Relaxed structures: TiAu

In TiAu, one Ti atom in 16 was replaced by Ge, As or Y. All runs used one cell of 32 atoms, in which the atoms and the lattice relaxed.

TiAu (P4/nmm), relaxed in HISS:
{"group": "P4/nmm", "origin": 2, "cell": {"a": 3.267, "c": 6.207}, "sites": [["Au", "2c", 0.25, 0.25, 0.6385], ["Ti", "2c", 0.25, 0.25, 0.133]]}

Ge substituting for Ti in TiAu (P4/nmm), 1 in 16, relaxed in r2SCAN:
{"group": "I4mm", "cell": {"a": 9.363, "c": 12.258}, "sites": [["Au", "2a", 0, 0, 0.2007], ["Au", "2a", 0, 0, 0.6855], ["Au", "4b", 0, 0.5, 0.1948], ["Au", "8c", 0.2498, 0.2498, 0.6957], ["Au", "8d", 0, 0.2483, 0.0569], ["Au", "8d", 0, 0.2513, 0.5549], ["Ge", "2a", 0, 0, 0.9235], ["Ti", "2a", 0, 0, 0.444], ["Ti", "4b", 0, 0.5, 0.4425], ["Ti", "8c", 0.2477, 0.2477, 0.9442], ["Ti", "8d", 0, 0.249, 0.8076], ["Ti", "8d", 0, 0.2513, 0.3086]]}

Ge substituting for Ti in TiAu (P4/nmm), 1 in 16, relaxed in PBEsol:
{"group": "I4mm", "cell": {"a": 9.308, "c": 12.106}, "sites": [["Au", "2a", 0, 0, 0.2003], ["Au", "2a", 0, 0, 0.6857], ["Au", "4b", 0, 0.5, 0.1944], ["Au", "8c", 0.2497, 0.2497, 0.6952], ["Au", "8d", 0, 0.2484, 0.0572], ["Au", "8d", 0, 0.2513, 0.5552], ["Ge", "2a", 0, 0, 0.9262], ["Ti", "2a", 0, 0, 0.4437], ["Ti", "4b", 0, 0.5, 0.4421], ["Ti", "8c", 0.2479, 0.2479, 0.9437], ["Ti", "8d", 0, 0.2488, 0.8078], ["Ti", "8d", 0, 0.2513, 0.3086]]}

Ge substituting for Ti in TiAu (P4/nmm), 1 in 16, relaxed in HSE06:
{"group": "I4mm", "cell": {"a": 9.261, "c": 12.432}, "sites": [["Au", "2a", 0, 0, 0.2002], ["Au", "2a", 0, 0, 0.6863], ["Au", "4b", 0, 0.5, 0.1943], ["Au", "8c", 0.2496, 0.2496, 0.6954], ["Au", "8d", 0, 0.2473, 0.057], ["Au", "8d", 0, 0.2514, 0.5554], ["Ge", "2a", 0, 0, 0.9221], ["Ti", "2a", 0, 0, 0.4431], ["Ti", "4b", 0, 0.5, 0.4412], ["Ti", "8c", 0.2482, 0.2482, 0.943], ["Ti", "8d", 0, 0.2496, 0.809], ["Ti", "8d", 0, 0.2509, 0.3096]]}

Ge substituting for Ti in TiAu (P4/nmm), 1 in 16, relaxed in HISS:
{"group": "I4mm", "cell": {"a": 9.198, "c": 12.497}, "sites": [["Au", "2a", 0, 0, 0.2005], ["Au", "2a", 0, 0, 0.6866], ["Au", "4b", 0, 0.5, 0.1941], ["Au", "8c", 0.2494, 0.2494, 0.6953], ["Au", "8d", 0, 0.2466, 0.057], ["Au", "8d", 0, 0.2515, 0.5554], ["Ge", "2a", 0, 0, 0.9209], ["Ti", "2a", 0, 0, 0.4426], ["Ti", "4b", 0, 0.5, 0.4408], ["Ti", "8c", 0.2483, 0.2483, 0.9428], ["Ti", "8d", 0, 0.2497, 0.8094], ["Ti", "8d", 0, 0.2509, 0.3099]]}

As substituting for Ti in TiAu (P4/nmm), 1 in 16, relaxed in r2SCAN:
{"group": "I4mm", "cell": {"a": 9.377, "c": 12.267}, "sites": [["As", "2a", 0, 0, 0.9085], ["Au", "2a", 0, 0, 0.2015], ["Au", "2a", 0, 0, 0.6807], ["Au", "4b", 0, 0.5, 0.1956], ["Au", "8c", 0.2497, 0.2497, 0.6962], ["Au", "8d", 0, 0.25, 0.0584], ["Au", "8d", 0, 0.2518, 0.5552], ["Ti", "2a", 0, 0, 0.4444], ["Ti", "4b", 0, 0.5, 0.4434], ["Ti", "8c", 0.2479, 0.2479, 0.9453], ["Ti", "8d", 0, 0.2506, 0.8074], ["Ti", "8d", 0, 0.2514, 0.3092]]}

As substituting for Ti in TiAu (P4/nmm), 1 in 16, relaxed in PBEsol:
{"group": "I4mm", "cell": {"a": 9.315, "c": 12.114}, "sites": [["As", "2a", 0, 0, 0.9156], ["Au", "2a", 0, 0, 0.2013], ["Au", "2a", 0, 0, 0.6821], ["Au", "4b", 0, 0.5, 0.195], ["Au", "8c", 0.2496, 0.2496, 0.6955], ["Au", "8d", 0, 0.2496, 0.0584], ["Au", "8d", 0, 0.2516, 0.5553], ["Ti", "2a", 0, 0, 0.4437], ["Ti", "4b", 0, 0.5, 0.4428], ["Ti", "8c", 0.2479, 0.2479, 0.9443], ["Ti", "8d", 0, 0.2495, 0.8077], ["Ti", "8d", 0, 0.2518, 0.3092]]}

As substituting for Ti in TiAu (P4/nmm), 1 in 16, relaxed in HSE06:
{"group": "I4mm", "cell": {"a": 9.276, "c": 12.43}, "sites": [["As", "2a", 0, 0, 0.9054], ["Au", "2a", 0, 0, 0.2007], ["Au", "2a", 0, 0, 0.6816], ["Au", "4b", 0, 0.5, 0.1952], ["Au", "8c", 0.2494, 0.2494, 0.6958], ["Au", "8d", 0, 0.2487, 0.0584], ["Au", "8d", 0, 0.2521, 0.5558], ["Ti", "2a", 0, 0, 0.4438], ["Ti", "4b", 0, 0.5, 0.442], ["Ti", "8c", 0.2484, 0.2484, 0.9444], ["Ti", "8d", 0, 0.2508, 0.3103], ["Ti", "8d", 0, 0.2515, 0.8088]]}

As substituting for Ti in TiAu (P4/nmm), 1 in 16, relaxed in HISS:
{"group": "I4mm", "cell": {"a": 9.219, "c": 12.485}, "sites": [["As", "2a", 0, 0, 0.9013], ["Au", "2a", 0, 0, 0.2004], ["Au", "2a", 0, 0, 0.6815], ["Au", "4b", 0, 0.5, 0.1953], ["Au", "8c", 0.2493, 0.2493, 0.6959], ["Au", "8d", 0, 0.2483, 0.0585], ["Au", "8d", 0, 0.2524, 0.556], ["Ti", "2a", 0, 0, 0.4436], ["Ti", "4b", 0, 0.5, 0.4418], ["Ti", "8c", 0.2488, 0.2488, 0.9443], ["Ti", "8d", 0, 0.2504, 0.3108], ["Ti", "8d", 0, 0.2522, 0.8094]]}

Y substituting for Ti in TiAu (P4/nmm), 1 in 16, relaxed in r2SCAN:
{"group": "I4mm", "cell": {"a": 9.505, "c": 12.211}, "sites": [["Au", "2a", 0, 0, 0.1976], ["Au", "2a", 0, 0, 0.6955], ["Au", "4b", 0, 0.5, 0.1968], ["Au", "8c", 0.2486, 0.2486, 0.1943], ["Au", "8d", 0, 0.2495, 0.5554], ["Au", "8d", 0, 0.2629, 0.0572], ["Ti", "2a", 0, 0, 0.4444], ["Ti", "4b", 0, 0.5, 0.4409], ["Ti", "8c", 0.2481, 0.2481, 0.4426], ["Ti", "8d", 0, 0.2487, 0.307], ["Ti", "8d", 0, 0.2558, 0.803], ["Y", "2a", 0, 0, 0.9492]]}

Y substituting for Ti in TiAu (P4/nmm), 1 in 16, relaxed in PBEsol:
{"group": "I4mm", "cell": {"a": 9.44, "c": 12.067}, "sites": [["Au", "2a", 0, 0, 0.1971], ["Au", "2a", 0, 0, 0.6943], ["Au", "4b", 0, 0.5, 0.1963], ["Au", "8c", 0.2488, 0.2488, 0.1942], ["Au", "8d", 0, 0.2499, 0.5557], ["Au", "8d", 0, 0.2619, 0.0575], ["Ti", "2a", 0, 0, 0.4441], ["Ti", "4b", 0, 0.5, 0.4409], ["Ti", "8c", 0.2483, 0.2483, 0.4424], ["Ti", "8d", 0, 0.2489, 0.3074], ["Ti", "8d", 0, 0.2558, 0.8034], ["Y", "2a", 0, 0, 0.9477]]}

Y substituting for Ti in TiAu (P4/nmm), 1 in 16, relaxed in HSE06:
{"group": "I4mm", "cell": {"a": 9.407, "c": 12.374}, "sites": [["Au", "2a", 0, 0, 0.1956], ["Au", "2a", 0, 0, 0.6953], ["Au", "4b", 0, 0.5, 0.1965], ["Au", "8c", 0.2487, 0.2487, 0.1938], ["Au", "8d", 0, 0.2494, 0.556], ["Au", "8d", 0, 0.2632, 0.0577], ["Ti", "2a", 0, 0, 0.4431], ["Ti", "4b", 0, 0.5, 0.4396], ["Ti", "8c", 0.2478, 0.2478, 0.4414], ["Ti", "8d", 0, 0.2484, 0.3078], ["Ti", "8d", 0, 0.2557, 0.8045], ["Y", "2a", 0, 0, 0.9491]]}

Y substituting for Ti in TiAu (P4/nmm), 1 in 16, relaxed in HISS:
{"group": "I4mm", "cell": {"a": 9.348, "c": 12.436}, "sites": [["Au", "2a", 0, 0, 0.1951], ["Au", "2a", 0, 0, 0.6953], ["Au", "4b", 0, 0.5, 0.1967], ["Au", "8c", 0.2488, 0.2488, 0.1935], ["Au", "8d", 0, 0.2492, 0.556], ["Au", "8d", 0, 0.2639, 0.0579], ["Ti", "2a", 0, 0, 0.4426], ["Ti", "4b", 0, 0.5, 0.4391], ["Ti", "8c", 0.2477, 0.2477, 0.4411], ["Ti", "8d", 0, 0.2484, 0.3078], ["Ti", "8d", 0, 0.2553, 0.8051], ["Y", "2a", 0, 0, 0.9499]]}
